Relaxed structures: Zn2Al7

In Zn2Al7, one Zn atom in 6 was replaced by Ni or Cd. All runs used one cell of 27 atoms, in which the atoms and the lattice relaxed.

Zn2Al7 (P-31m), relaxed in PBEsol:
{"group": "P-31m", "cell": {"a": 4.883, "c": 6.903}, "sites": [["Al", "1a", 0, 0, 0], ["Al", "6k", 0, 0.3352, 0.3311], ["Zn", "2c", "1/3", "2/3", 0]]}

Zn2Al7 (P-31m), relaxed in HSE06:
{"group": "P-31m", "cell": {"a": 4.91, "c": 6.977}, "sites": [["Al", "1a", 0, 0, 0], ["Al", "6k", 0, 0.3341, 0.3328], ["Zn", "2c", "1/3", "2/3", 0]]}

Ni substituting for Zn in Zn2Al7 (P-31m), 1 in 6, relaxed in r2SCAN:
{"group": "R32", "cell": {"a": 8.369, "c": 20.591}, "sites": [["Al", "9e", 0, 0.6781, 0.5], ["Al", "18f", 0.1061, 0.218, 0.3917], ["Al", "18f", 0.1097, 0.2207, 0.0555], ["Al", "18f", 0.1099, 0.8885, 0.7225], ["Ni", "3b", 0, 0, 0.5], ["Zn", "6c", 0, 0, 0.1661], ["Zn", "9e", 0, 0.3311, 0.5]]}

Ni substituting for Zn in Zn2Al7 (P-31m), 1 in 6, relaxed in PBEsol:
{"group": "R32", "cell": {"a": 8.385, "c": 20.643}, "sites": [["Al", "9e", 0, 0.6784, 0.5], ["Al", "18f", 0.1056, 0.2177, 0.3921], ["Al", "18f", 0.1094, 0.2205, 0.0557], ["Al", "18f", 0.11, 0.8888, 0.7227], ["Ni", "3b", 0, 0, 0.5], ["Zn", "6c", 0, 0, 0.166], ["Zn", "9e", 0, 0.3312, 0.5]]}

Ni substituting for Zn in Zn2Al7 (P-31m), 1 in 6, relaxed in HSE06:
{"group": "R32", "cell": {"a": 8.427, "c": 20.843}, "sites": [["Al", "9e", 0, 0.6795, 0.5], ["Al", "18f", 0.1058, 0.2177, 0.3921], ["Al", "18f", 0.1093, 0.8881, 0.7219], ["Al", "18f", 0.1098, 0.2207, 0.0552], ["Ni", "3b", 0, 0, 0.5], ["Zn", "6c", 0, 0, 0.1658], ["Zn", "9e", 0, 0.332, 0.5]]}

Cd substituting for Zn in Zn2Al7 (P-31m), 1 in 6, relaxed in r2SCAN:
{"group": "R32", "cell": {"a": 8.471, "c": 20.879}, "sites": [["Al", "9e", 0, 0.6598, 0.5], ["Al", "18f", 0.1086, 0.5546, 0.0541], ["Al", "18f", 0.1098, 0.2218, 0.7227], ["Al", "18f", 0.1103, 0.2219, 0.0559], ["Cd", "3b", 0, 0, 0.5], ["Zn", "6c", 0, 0, 0.1666], ["Zn", "9e", 0, 0.3378, 0.5]]}

Cd substituting for Zn in Zn2Al7 (P-31m), 1 in 6, relaxed in PBEsol:
{"group": "R32", "cell": {"a": 8.483, "c": 20.962}, "sites": [["Al", "9d", 0, 0.6601, 0], ["Al", "18f", 0.1089, 0.5545, 0.5543], ["Al", "18f", 0.1095, 0.2216, 0.223], ["Al", "18f", 0.11, 0.2217, 0.5561], ["Cd", "3a", 0, 0, 0], ["Zn", "6c", 0, 0, 0.3334], ["Zn", "9d", 0, 0.3375, 0]]}

Cd substituting for Zn in Zn2Al7 (P-31m), 1 in 6, relaxed in HSE06:
{"group": "R32", "cell": {"a": 8.537, "c": 21.146}, "sites": [["Al", "9d", 0, 0.6605, 0], ["Al", "18f", 0.1087, 0.5546, 0.5539], ["Al", "18f", 0.1102, 0.2219, 0.2225], ["Al", "18f", 0.1106, 0.2219, 0.5555], ["Cd", "3a", 0, 0, 0], ["Zn", "6c", 0, 0, 0.3334], ["Zn", "9d", 0, 0.3373, 0]]}
